Relaxed structures: SrMg2Hg6

Biaxial strain was applied to SrMg2Hg6 in the (001) plane. Positive strain is tensile. Indices refer to the conventional cell of the ordered crystal (Immm). The atoms and the rest of the lattice relaxed, so that the only stress is the imposed one.

SrMg2Hg6 (Immm), +1.2% biaxial strain in the (001) plane, relaxed in r2SCAN:
{"group": "Immm", "cell": {"a": 3.919, "b": 8.416, "c": 13.801}, "sites": [["Hg", "4h", 0, 0.1708, 0.5], ["Hg", "8l", 0, 0.325, 0.3161], ["Mg", "4j", 0, 0.5, 0.1312], ["Sr", "2a", 0, 0, 0]]}

SrMg2Hg6 (Immm), +1.2% biaxial strain in the (001) plane, relaxed in PBEsol:
{"group": "Immm", "cell": {"a": 3.718, "b": 8.36, "c": 13.971}, "sites": [["Hg", "4h", 0, 0.1702, 0.5], ["Hg", "8l", 0, 0.3247, 0.3189], ["Mg", "4j", 0, 0.5, 0.1374], ["Sr", "2a", 0, 0, 0]]}

SrMg2Hg6 (Immm), +1.2% biaxial strain in the (001) plane, relaxed in HSE06:
{"group": "Immm", "cell": {"a": 3.921, "b": 8.434, "c": 13.965}, "sites": [["Hg", "4h", 0, 0.17, 0.5], ["Hg", "8l", 0, 0.3236, 0.3173], ["Mg", "4j", 0, 0.5, 0.1334], ["Sr", "2a", 0, 0, 0]]}

SrMg2Hg6 (Immm), +2.4% biaxial strain in the (001) plane, relaxed in r2SCAN:
{"group": "Immm", "cell": {"a": 3.966, "b": 8.516, "c": 13.667}, "sites": [["Hg", "4h", 0, 0.1703, 0.5], ["Hg", "8l", 0, 0.3261, 0.3153], ["Mg", "4j", 0, 0.5, 0.1295], ["Sr", "2a", 0, 0, 0]]}

SrMg2Hg6 (Immm), +2.4% biaxial strain in the (001) plane, relaxed in PBEsol:
{"group": "Immm", "cell": {"a": 3.762, "b": 8.459, "c": 13.821}, "sites": [["Hg", "4h", 0, 0.1698, 0.5], ["Hg", "8l", 0, 0.3256, 0.3181], ["Mg", "4j", 0, 0.5, 0.1355], ["Sr", "2a", 0, 0, 0]]}

SrMg2Hg6 (Immm), +2.4% biaxial strain in the (001) plane, relaxed in HSE06:
{"group": "Immm", "cell": {"a": 3.968, "b": 8.534, "c": 13.853}, "sites": [["Hg", "4h", 0, 0.1695, 0.5], ["Hg", "8l", 0, 0.3244, 0.3167], ["Mg", "4j", 0, 0.5, 0.1319], ["Sr", "2a", 0, 0, 0]]}

SrMg2Hg6 (Immm), +3.6% biaxial strain in the (001) plane, relaxed in r2SCAN:
{"group": "Immm", "cell": {"a": 4.012, "b": 8.616, "c": 13.53}, "sites": [["Hg", "4h", 0, 0.1702, 0.5], ["Hg", "8l", 0, 0.3272, 0.3145], ["Mg", "4j", 0, 0.5, 0.1278], ["Sr", "2a", 0, 0, 0]]}

SrMg2Hg6 (Immm), +3.6% biaxial strain in the (001) plane, relaxed in PBEsol:
{"group": "Immm", "cell": {"a": 3.806, "b": 8.558, "c": 13.682}, "sites": [["Hg", "4h", 0, 0.1693, 0.5], ["Hg", "8l", 0, 0.3265, 0.3174], ["Mg", "4j", 0, 0.5, 0.1339], ["Sr", "2a", 0, 0, 0]]}

SrMg2Hg6 (Immm), +3.6% biaxial strain in the (001) plane, relaxed in HSE06:
{"group": "Immm", "cell": {"a": 4.014, "b": 8.634, "c": 13.735}, "sites": [["Hg", "4h", 0, 0.1691, 0.5], ["Hg", "8l", 0, 0.3253, 0.316], ["Mg", "4j", 0, 0.5, 0.1305], ["Sr", "2a", 0, 0, 0]]}

SrMg2Hg6 (Immm), +3.6% biaxial strain in the (001) plane, other dimensions held, relaxed in r2SCAN:
{"group": "Immm", "cell": {"a": 4.012, "b": 8.616, "c": 13.932}, "sites": [["Hg", "4h", 0, 0.1705, 0.5], ["Hg", "8l", 0, 0.3256, 0.3154], ["Mg", "4j", 0, 0.5, 0.1293], ["Sr", "2a", 0, 0, 0]]}

SrMg2Hg6 (Immm), +3.6% biaxial strain in the (001) plane, other dimensions held, relaxed in PBEsol:
{"group": "Immm", "cell": {"a": 3.806, "b": 8.558, "c": 14.133}, "sites": [["Hg", "4h", 0, 0.1699, 0.5], ["Hg", "8l", 0, 0.3249, 0.3183], ["Mg", "4j", 0, 0.5, 0.136], ["Sr", "2a", 0, 0, 0]]}

SrMg2Hg6 (Immm), +3.6% biaxial strain in the (001) plane, other dimensions held, relaxed in HSE06:
{"group": "Immm", "cell": {"a": 4.014, "b": 8.634, "c": 14.08}, "sites": [["Hg", "4h", 0, 0.1694, 0.5], ["Hg", "8l", 0, 0.3239, 0.3168], ["Mg", "4j", 0, 0.5, 0.1319], ["Sr", "2a", 0, 0, 0]]}
